Relaxed structures: CdZnO2

In CdZnO2, every Zn atom was replaced by Cu, Sn or Hg. Each began in the structure of CdZnO2, and the atoms and the lattice relaxed within its symmetry.

CdZnO2 (I-42d), relaxed in r2SCAN+rVV10 (our DFT code):
{"group": "I-42d", "cell": {"a": 4.864, "c": 9.247}, "sites": [["Cd", "4a", 0, 0, 0], ["O", "8d", 0.2102, 0.75, 0.625], ["Zn", "4b", 0, 0, 0.5]]}

CdZnO2 (I-42d), relaxed in HSE06 (our DFT code):
{"group": "I-42d", "cell": {"a": 4.862, "c": 9.428}, "sites": [["Cd", "4a", 0, 0, 0], ["O", "8d", 0.2128, 0.75, 0.625], ["Zn", "4b", 0, 0, 0.5]]}

CdZnO2 (I-42d), relaxed in B1WC (VASP):
{"group": "I-42d", "cell": {"a": 4.84, "c": 9.332}, "sites": [["Cd", "4a", 0, 0, 0], ["O", "8d", 0.2111, 0.75, 0.625], ["Zn", "4b", 0, 0, 0.5]]}

CdCuO2 (I-42d), spin-polarized, unstable to distortion according to a learned potential, relaxed in r2SCAN (our DFT code):
{"group": "I-42d", "cell": {"a": 4.719, "c": 9.763}, "sites": [["Cd", "4a", 0, 0, 0], ["Cu", "4b", 0, 0, 0.5], ["O", "8d", 0.2024, 0.75, 0.625]]}

CdCuO2 (I-42d), spin-polarized, unstable to distortion according to a learned potential, relaxed in PBEsol (our DFT code):
{"group": "I-42d", "cell": {"a": 4.749, "c": 9.54}, "sites": [["Cd", "4a", 0, 0, 0], ["Cu", "4b", 0, 0, 0.5], ["O", "8d", 0.2028, 0.75, 0.625]]}

CdCuO2 (I-42d), spin-polarized, unstable to distortion according to a learned potential, relaxed in r2SCAN+rVV10 (our DFT code):
{"group": "I-42d", "cell": {"a": 4.685, "c": 9.792}, "sites": [["Cd", "4a", 0, 0, 0], ["Cu", "4b", 0, 0, 0.5], ["O", "8d", 0.2019, 0.75, 0.625]]}

CdSnO2 (I-42d), unstable to distortion according to a learned potential, relaxed in r2SCAN (our DFT code):
{"group": "I-42d", "cell": {"a": 5.146, "c": 10.649}, "sites": [["Cd", "4a", 0, 0, 0], ["O", "8d", 0.2409, 0.75, 0.125], ["Sn", "4b", 0, 0, 0.5]]}

CdSnO2 (I-42d), unstable to distortion according to a learned potential, relaxed in PBEsol (our DFT code):
{"group": "I-42d", "cell": {"a": 5.117, "c": 10.61}, "sites": [["Cd", "4a", 0, 0, 0], ["O", "8d", 0.2428, 0.75, 0.125], ["Sn", "4b", 0, 0, 0.5]]}

CdSnO2 (I-42d), unstable to distortion according to a learned potential, relaxed in r2SCAN+rVV10 (our DFT code):
{"group": "I-42d", "cell": {"a": 5.111, "c": 10.635}, "sites": [["Cd", "4a", 0, 0, 0], ["O", "8d", 0.2426, 0.75, 0.125], ["Sn", "4b", 0, 0, 0.5]]}

CdSnO2 (I-42d), unstable to distortion according to a learned potential, relaxed in HSE06 (our DFT code):
{"group": "I-42d", "cell": {"a": 5.182, "c": 10.592}, "sites": [["Cd", "4a", 0, 0, 0], ["O", "8d", 0.2374, 0.75, 0.125], ["Sn", "4b", 0, 0, 0.5]]}

CdHgO2 (I-42d), relaxed in r2SCAN (our DFT code):
{"group": "I-42d", "cell": {"a": 5.142, "c": 10.294}, "sites": [["Cd", "4a", 0, 0, 0], ["Hg", "4b", 0, 0, 0.5], ["O", "8d", 0.2375, 0.75, 0.125]]}

CdHgO2 (I-42d), relaxed in PBEsol (our DFT code):
{"group": "I-42d", "cell": {"a": 5.121, "c": 10.258}, "sites": [["Cd", "4a", 0, 0, 0], ["Hg", "4b", 0, 0, 0.5], ["O", "8d", 0.2378, 0.75, 0.125]]}

CdHgO2 (I-42d), relaxed in r2SCAN+rVV10 (our DFT code):
{"group": "I-42d", "cell": {"a": 5.122, "c": 10.239}, "sites": [["Cd", "4a", 0, 0, 0], ["Hg", "4b", 0, 0, 0.5], ["O", "8d", 0.2376, 0.75, 0.125]]}

CdHgO2 (I-42d), relaxed in HSE06 (our DFT code):
{"group": "I-42d", "cell": {"a": 5.138, "c": 10.295}, "sites": [["Cd", "4a", 0, 0, 0], ["Hg", "4b", 0, 0, 0.5], ["O", "8d", 0.2393, 0.75, 0.125]]}

CdHgO2 (I-42d), relaxed in B1WC (VASP):
{"group": "I-42d", "cell": {"a": 5.136, "c": 10.143}, "sites": [["Cd", "4a", 0, 0, 0], ["Hg", "4b", 0, 0, 0.5], ["O", "8d", 0.2391, 0.75, 0.125]]}

CdSnO2 (I-42d), held on the lattice of CdZnO2, relaxed in r2SCAN (our DFT code):
{"group": "I-42d", "cell": {"a": 4.87, "c": 9.326}, "sites": [["Cd", "4a", 0, 0, 0], ["O", "8d", 0.2449, 0.75, 0.625], ["Sn", "4b", 0, 0, 0.5]]}

CdSnO2 (I-42d), held on the lattice of CdZnO2, relaxed in PBEsol (our DFT code):
{"group": "I-42d", "cell": {"a": 4.85, "c": 9.341}, "sites": [["Cd", "4a", 0, 0, 0], ["O", "8d", 0.2464, 0.75, 0.625], ["Sn", "4b", 0, 0, 0.5]]}

CdSnO2 (I-42d), held on the lattice of CdZnO2, relaxed in r2SCAN+rVV10 (our DFT code):
{"group": "I-42d", "cell": {"a": 4.864, "c": 9.247}, "sites": [["Cd", "4a", 0, 0, 0], ["O", "8d", 0.2443, 0.75, 0.625], ["Sn", "4b", 0, 0, 0.5]]}

CdSnO2 (I-42d), held on the lattice of CdZnO2, relaxed in HSE06 (our DFT code):
{"group": "I-42d", "cell": {"a": 4.862, "c": 9.427}, "sites": [["Cd", "4a", 0, 0, 0], ["O", "8d", 0.246, 0.75, 0.625], ["Sn", "4b", 0, 0, 0.5]]}
